Relaxed structures: GeSi2C2Sn

In GeSi2C2Sn, every Ge atom was replaced by Ti or Ta. Each began in the structure of GeSi2C2Sn, and the atoms and the lattice relaxed within its symmetry.

GeSi2C2Sn (P3m1), unstable to distortion according to a learned potential, relaxed in rVV10:
{"group": "P3m1", "cell": {"a": 3.12, "c": 11.403}, "sites": [["C", "1b", "1/3", "2/3", 0.0685], ["C", "1c", "2/3", "1/3", 0.2886], ["Ge", "1a", 0, 0, 0.5643], ["Si", "1a", 0, 0, 0.3427], ["Si", "1c", "2/3", "1/3", 0.1189], ["Sn", "1b", "1/3", "2/3", 0.867]]}

TiSi2C2Sn (P3m1), unstable to distortion according to a learned potential, relaxed in rVV10:
{"group": "P3m1", "cell": {"a": 3.129, "c": 10.392}, "sites": [["C", "1b", "1/3", "2/3", 0.0496], ["C", "1c", "2/3", "1/3", 0.29], ["Si", "1a", 0, 0, 0.3546], ["Si", "1c", "2/3", "1/3", 0.108], ["Sn", "1b", "1/3", "2/3", 0.8342], ["Ti", "1a", 0, 0, 0.6135]]}

TaSi2C2Sn (P3m1), relaxed in rVV10:
{"group": "P3m1", "cell": {"a": 3.115, "c": 10.508}, "sites": [["C", "1b", "1/3", "2/3", 0.0511], ["C", "1c", "2/3", "1/3", 0.2888], ["Si", "1a", 0, 0, 0.354], ["Si", "1c", "2/3", "1/3", 0.1096], ["Sn", "1b", "1/3", "2/3", 0.8378], ["Ta", "1a", 0, 0, 0.6088]]}
